Tetragonal LuYAl6 from first principles

This crystal was built from LuYIn6 (P4/mmm; itself made from LuIn3 by substitution) by replacing In by Al.

We optimised the atoms and lattice with plane-wave r2SCAN in VASP, keeping the symmetry. For comparison we relaxed it with the machine-learned potential PET-OMAD-S.

Computing times, on virtual CPUs of a shared Intel Xeon server
Method | k-points | One run
r2SCAN (VASP) | 9×9×4 | 2.4 min on 2 CPUs
LAK (VASP) | 9×9×4 | 5.6 min on 1 CPU
PET-OMAD-S | n/a | under 1 s on 1 CPU
One run is the wall time to compute the 8-atom cell from scratch, at fixed geometry with those k-points, plus any analysis of its bands, orbitals and charges, which differs between methods.

The density of states is a broadened average over interpolated bands, and can be 20% or more from the value at the Fermi level itself.

Property | Method and value
Formation energy (eV/atom) | r2SCAN gives −0.448, PET-OMAD-S gives −0.409
Volume per atom (Å³) | r2SCAN gives 18.56, PET-OMAD-S gives 18.50
Bulk modulus (GPa) | PET-OMAD-S gives 71
Density of states at E_F (states/eV per atom) | r2SCAN gives 0.31

It has no band gap in r2SCAN, and the states at the Fermi level are mainly Y d, Al p and Lu d.

At 0 K, PET-OMAD-S finds no imaginary vibration in a supercell of 32 atoms.

The crystal is tetragonal (P4/mmm). Its primitive cell in POSCAR format:
LuYAl6
1.0
4.2064 0 0
0 4.2064 0
0 0 8.3912
Y Al Lu
1 6 1
Direct
0 0 0.5
0.5 0 0.2458
0 0.5 0.2458
0.5 0.5 0
0.5 0 0.7542
0 0.5 0.7542
0.5 0.5 0.5
0 0 0